Relaxed structures: Zn6S4SeTe

One point defect at a time was put into Zn6S4SeTe: S vacancy (site 1 of 4); S vacancy (site 2 of 4); Zn vacancy (site 3 of 6). The perfect cell has 36 atoms. Its lattice was held, and the atoms relaxed.

Zn6S4SeTe (P3m1), relaxed in PBEsol (GPAW):
{"group": "P3m1", "cell": {"a": 3.899, "c": 19.169}, "sites": [["S", "1b", "1/3", "2/3", 0.2093], ["S", "1b", "1/3", "2/3", 0.5401], ["S", "1c", "2/3", "1/3", 0.0509], ["S", "1c", "2/3", "1/3", 0.6983], ["Se", "1a", 0, 0, 0.3755], ["Te", "1a", 0, 0, 0.8774], ["Zn", "1a", 0, 0, 0.0137], ["Zn", "1a", 0, 0, 0.503], ["Zn", "1b", "1/3", "2/3", 0.33], ["Zn", "1b", "1/3", "2/3", 0.6614], ["Zn", "1c", "2/3", "1/3", 0.1722], ["Zn", "1c", "2/3", "1/3", 0.818]]}

A neutral S vacancy (site 1 of 4) in Zn6S4SeTe (P3m1), 36-atom cell, relaxed in PBEsol (GPAW):
{"group": "P31m", "cell": {"a": 6.753, "c": 19.169}, "sites": [["S", "1a", 0, 0, 0.301], ["S", "2b", "1/3", "2/3", 0.2969], ["S", "2b", "1/3", "2/3", 0.9482], ["S", "3c", 0, 0.3234, 0.7961], ["S", "3c", 0, 0.3336, 0.4595], ["Se", "3c", 0, 0.6628, 0.6271], ["Te", "3c", 0, 0.6734, 0.1165], ["Zn", "1a", 0, 0, 0.182], ["Zn", "1a", 0, 0, 0.8564], ["Zn", "2b", "1/3", "2/3", 0.1756], ["Zn", "2b", "1/3", "2/3", 0.8267], ["Zn", "3c", 0, 0.3268, 0.6747], ["Zn", "3c", 0, 0.3356, 0.3374], ["Zn", "3c", 0, 0.6664, 0.4988], ["Zn", "3c", 0, 0.687, 0.9789]]}

A neutral S vacancy (site 2 of 4) in Zn6S4SeTe (P3m1), 36-atom cell, relaxed in PBEsol (GPAW):
35
Lattice="0 6.7527 0 -5.8481 -3.3764 0 0 0 19.169" pbc="T T T"
Te -0.155 -0.078 2.404
Te -3.987 -0.045 2.388
Te -2.042 3.34 2.387
Zn -4.009 2.227 3.515
Zn -0.086 2.185 3.514
Zn -2.109 -1.206 3.638
S -4.048 2.208 5.807
S -0.122 2.161 5.806
S -2.182 -1.248 5.95
Zn -2.105 1.071 6.435
Zn -0.136 4.413 6.435
Zn -4.165 -2.392 6.952
S -1.89 1.109 8.773
S -5.842 1.202 8.773
Zn -5.333 -3.067 9.103
Zn -3.886 0.449 9.639
Zn -1.561 3.179 9.64
Se -5.769 -3.32 11.73
Se -3.838 0.029 11.988
Se -1.903 3.43 11.988
Zn -3.934 -2.261 12.829
Zn -1.82 1.135 12.797
Zn -5.783 1.248 12.797
S -3.885 -2.234 15.137
S -1.92 1.141 15.12
S -5.828 1.158 15.12
Zn -5.836 -1.101 15.872
Zn -1.93 -1.105 15.863
Zn -3.88 2.264 15.872
S -1.974 -1.13 18.187
S -3.922 2.247 18.202
S -0.023 2.248 18.202
Zn -3.92 -0.009 18.941
Zn -0.034 -0.01 18.949
Zn -1.977 3.377 18.941

A neutral Zn vacancy (site 3 of 6) in Zn6S4SeTe (P3m1), 36-atom cell, relaxed in PBEsol (GPAW):
{"group": "P31m", "cell": {"a": 6.753, "c": 19.169}, "sites": [["S", "1a", 0, 0, 0.4616], ["S", "1a", 0, 0, 0.7854], ["S", "2b", "1/3", "2/3", 0.4631], ["S", "2b", "1/3", "2/3", 0.7892], ["S", "3c", 0, 0.6655, 0.9469], ["S", "3c", 0, 0.6661, 0.3036], ["Se", "3c", 0, 0.3074, 0.6285], ["Te", "3c", 0, 0.333, 0.1208], ["Zn", "1a", 0, 0, 0.3427], ["Zn", "2b", "1/3", "2/3", 0.3437], ["Zn", "2b", "1/3", "2/3", 0.6665], ["Zn", "3c", 0, 0.3324, 0.979], ["Zn", "3c", 0, 0.3329, 0.5034], ["Zn", "3c", 0, 0.6662, 0.1855], ["Zn", "3c", 0, 0.6768, 0.8209]]}
